Relaxed structures: Fe5Sn7

In Fe5Sn7, one Sn atom in 21 (site 1 of 3) was replaced by Al, Cd or In. All runs used one cell of 36 atoms, in which the atoms and the lattice relaxed.

Fe5Sn7 (I4mm), spin-polarized, relaxed in PBEsol:
{"group": "I4mm", "cell": {"a": 8.2, "c": 6.428}, "sites": [["Fe", "2a", 0, 0, 0.9966], ["Fe", "8d", 0, 0.2131, 0.6964], ["Sn", "2a", 0, 0, 0.3851], ["Sn", "4b", 0, 0.5, 0.3951], ["Sn", "8c", 0.2147, 0.2147, 0.0271]]}

Fe5Sn7 (I4mm), spin-polarized, relaxed in r2SCAN+rVV10:
{"group": "I4mm", "cell": {"a": 8.457, "c": 6.503}, "sites": [["Fe", "2a", 0, 0, 0.967], ["Fe", "8d", 0, 0.2087, 0.697], ["Sn", "2a", 0, 0, 0.373], ["Sn", "4b", 0, 0.5, 0.4178], ["Sn", "8c", 0.2188, 0.2188, 0.0255]]}

Al substituting for Sn (site 1 of 3) in Fe5Sn7 (I4mm), 1 in 21, spin-polarized, relaxed in r2SCAN:
{"group": "I4mm", "cell": {"a": 8.478, "c": 19.498}, "sites": [["Al", "2a", 0, 0, 0.874], ["Fe", "2a", 0, 0, 0.0075], ["Fe", "2a", 0, 0, 0.345], ["Fe", "2a", 0, 0, 0.6778], ["Fe", "8d", 0, 0.2049, 0.7693], ["Fe", "8d", 0, 0.2075, 0.1003], ["Fe", "8d", 0, 0.2081, 0.435], ["Sn", "2a", 0, 0, 0.2093], ["Sn", "2a", 0, 0, 0.5424], ["Sn", "4b", 0, 0.5, 0.0277], ["Sn", "4b", 0, 0.5, 0.1947], ["Sn", "4b", 0, 0.5, 0.3612], ["Sn", "8c", 0.2141, 0.2141, 0.9878], ["Sn", "8c", 0.2195, 0.2195, 0.6588], ["Sn", "8c", 0.2213, 0.2213, 0.3267]]}

Al substituting for Sn (site 1 of 3) in Fe5Sn7 (I4mm), 1 in 21, spin-polarized, relaxed in PBEsol:
{"group": "I4mm", "cell": {"a": 8.193, "c": 19.196}, "sites": [["Al", "2a", 0, 0, 0.8727], ["Fe", "2a", 0, 0, 0], ["Fe", "2a", 0, 0, 0.3349], ["Fe", "2a", 0, 0, 0.6681], ["Fe", "8d", 0, 0.2077, 0.7698], ["Fe", "8d", 0, 0.2129, 0.1008], ["Fe", "8d", 0, 0.2132, 0.4347], ["Sn", "2a", 0, 0, 0.2051], ["Sn", "2a", 0, 0, 0.5382], ["Sn", "4b", 0, 0.5, 0.0349], ["Sn", "4b", 0, 0.5, 0.2024], ["Sn", "4b", 0, 0.5, 0.3689], ["Sn", "8c", 0.2123, 0.2123, 0.9881], ["Sn", "8c", 0.2148, 0.2148, 0.6571], ["Sn", "8c", 0.2157, 0.2157, 0.3251]]}

Al substituting for Sn (site 1 of 3) in Fe5Sn7 (I4mm), 1 in 21, spin-polarized, relaxed in r2SCAN+rVV10:
{"group": "I4mm", "cell": {"a": 8.407, "c": 19.395}, "sites": [["Al", "2a", 0, 0, 0.8729], ["Fe", "2a", 0, 0, 0.0051], ["Fe", "2a", 0, 0, 0.3445], ["Fe", "2a", 0, 0, 0.6769], ["Fe", "8d", 0, 0.2068, 0.7692], ["Fe", "8d", 0, 0.209, 0.1008], ["Fe", "8d", 0, 0.2098, 0.4353], ["Sn", "2a", 0, 0, 0.2089], ["Sn", "2a", 0, 0, 0.5417], ["Sn", "4b", 0, 0.5, 0.0294], ["Sn", "4b", 0, 0.5, 0.1964], ["Sn", "4b", 0, 0.5, 0.3629], ["Sn", "8c", 0.2132, 0.2132, 0.9875], ["Sn", "8c", 0.219, 0.219, 0.6578], ["Sn", "8c", 0.2207, 0.2207, 0.326]]}

Cd substituting for Sn (site 1 of 3) in Fe5Sn7 (I4mm), 1 in 21, spin-polarized, relaxed in r2SCAN:
{"group": "I4mm", "cell": {"a": 8.47, "c": 19.779}, "sites": [["Cd", "2a", 0, 0, 0.8793], ["Fe", "2a", 0, 0, 0.0164], ["Fe", "2a", 0, 0, 0.3458], ["Fe", "2a", 0, 0, 0.6759], ["Fe", "8d", 0, 0.207, 0.7646], ["Fe", "8d", 0, 0.2085, 0.1025], ["Fe", "8d", 0, 0.2088, 0.4344], ["Sn", "2a", 0, 0, 0.2104], ["Sn", "2a", 0, 0, 0.5411], ["Sn", "4b", 0, 0.5, 0.0275], ["Sn", "4b", 0, 0.5, 0.193], ["Sn", "4b", 0, 0.5, 0.36], ["Sn", "8c", 0.2141, 0.2141, 0.9891], ["Sn", "8c", 0.2194, 0.2194, 0.6588], ["Sn", "8c", 0.2221, 0.2221, 0.3266]]}

Cd substituting for Sn (site 1 of 3) in Fe5Sn7 (I4mm), 1 in 21, spin-polarized, relaxed in PBEsol:
{"group": "I4mm", "cell": {"a": 8.192, "c": 19.411}, "sites": [["Cd", "2a", 0, 0, 0.8766], ["Fe", "2a", 0, 0, 0.0118], ["Fe", "2a", 0, 0, 0.3345], ["Fe", "2a", 0, 0, 0.6658], ["Fe", "8d", 0, 0.2088, 0.7656], ["Fe", "8d", 0, 0.2126, 0.4345], ["Fe", "8d", 0, 0.2148, 0.1022], ["Sn", "2a", 0, 0, 0.2056], ["Sn", "2a", 0, 0, 0.5376], ["Sn", "4b", 0, 0.5, 0.0351], ["Sn", "4b", 0, 0.5, 0.2018], ["Sn", "4b", 0, 0.5, 0.3685], ["Sn", "8c", 0.2127, 0.2127, 0.9895], ["Sn", "8c", 0.2149, 0.2149, 0.6565], ["Sn", "8c", 0.2167, 0.2167, 0.3245]]}

Cd substituting for Sn (site 1 of 3) in Fe5Sn7 (I4mm), 1 in 21, spin-polarized, relaxed in r2SCAN+rVV10:
{"group": "I4mm", "cell": {"a": 8.421, "c": 19.655}, "sites": [["Cd", "2a", 0, 0, 0.879], ["Fe", "2a", 0, 0, 0.0161], ["Fe", "2a", 0, 0, 0.3452], ["Fe", "2a", 0, 0, 0.6752], ["Fe", "8d", 0, 0.2078, 0.7649], ["Fe", "8d", 0, 0.2095, 0.1026], ["Fe", "8d", 0, 0.2098, 0.4346], ["Sn", "2a", 0, 0, 0.2101], ["Sn", "2a", 0, 0, 0.5408], ["Sn", "4b", 0, 0.5, 0.0283], ["Sn", "4b", 0, 0.5, 0.1938], ["Sn", "4b", 0, 0.5, 0.3608], ["Sn", "8c", 0.2139, 0.2139, 0.9888], ["Sn", "8c", 0.2188, 0.2188, 0.6583], ["Sn", "8c", 0.2218, 0.2218, 0.3261]]}

In substituting for Sn (site 1 of 3) in Fe5Sn7 (I4mm), 1 in 21, spin-polarized, relaxed in r2SCAN:
{"group": "I4mm", "cell": {"a": 8.487, "c": 19.72}, "sites": [["Fe", "2a", 0, 0, 0.0135], ["Fe", "2a", 0, 0, 0.3451], ["Fe", "2a", 0, 0, 0.6766], ["Fe", "8d", 0, 0.2069, 0.7657], ["Fe", "8d", 0, 0.208, 0.1015], ["Fe", "8d", 0, 0.2081, 0.4342], ["In", "2a", 0, 0, 0.8784], ["Sn", "2a", 0, 0, 0.2097], ["Sn", "2a", 0, 0, 0.5417], ["Sn", "4b", 0, 0.5, 0.0275], ["Sn", "4b", 0, 0.5, 0.1933], ["Sn", "4b", 0, 0.5, 0.3602], ["Sn", "8c", 0.2169, 0.2169, 0.9907], ["Sn", "8c", 0.2195, 0.2195, 0.6587], ["Sn", "8c", 0.2208, 0.2208, 0.3259]]}

In substituting for Sn (site 1 of 3) in Fe5Sn7 (I4mm), 1 in 21, spin-polarized, relaxed in PBEsol:
{"group": "I4mm", "cell": {"a": 8.198, "c": 19.348}, "sites": [["Fe", "2a", 0, 0, 0.0082], ["Fe", "2a", 0, 0, 0.3341], ["Fe", "2a", 0, 0, 0.6665], ["Fe", "8d", 0, 0.2103, 0.7667], ["Fe", "8d", 0, 0.2132, 0.4345], ["Fe", "8d", 0, 0.2144, 0.1013], ["In", "2a", 0, 0, 0.8751], ["Sn", "2a", 0, 0, 0.2049], ["Sn", "2a", 0, 0, 0.5377], ["Sn", "4b", 0, 0.5, 0.0349], ["Sn", "4b", 0, 0.5, 0.2018], ["Sn", "4b", 0, 0.5, 0.3683], ["Sn", "8c", 0.2146, 0.2146, 0.9906], ["Sn", "8c", 0.215, 0.215, 0.6569], ["Sn", "8c", 0.2155, 0.2155, 0.3244]]}

In substituting for Sn (site 1 of 3) in Fe5Sn7 (I4mm), 1 in 21, spin-polarized, relaxed in r2SCAN+rVV10:
{"group": "I4mm", "cell": {"a": 8.435, "c": 19.598}, "sites": [["Fe", "2a", 0, 0, 0.0133], ["Fe", "2a", 0, 0, 0.3446], ["Fe", "2a", 0, 0, 0.6759], ["Fe", "8d", 0, 0.2079, 0.766], ["Fe", "8d", 0, 0.209, 0.1018], ["Fe", "8d", 0, 0.2092, 0.4343], ["In", "2a", 0, 0, 0.8781], ["Sn", "2a", 0, 0, 0.2095], ["Sn", "2a", 0, 0, 0.5414], ["Sn", "4b", 0, 0.5, 0.0282], ["Sn", "4b", 0, 0.5, 0.1942], ["Sn", "4b", 0, 0.5, 0.361], ["Sn", "8c", 0.2165, 0.2165, 0.9903], ["Sn", "8c", 0.2189, 0.2189, 0.6582], ["Sn", "8c", 0.2205, 0.2205, 0.3255]]}
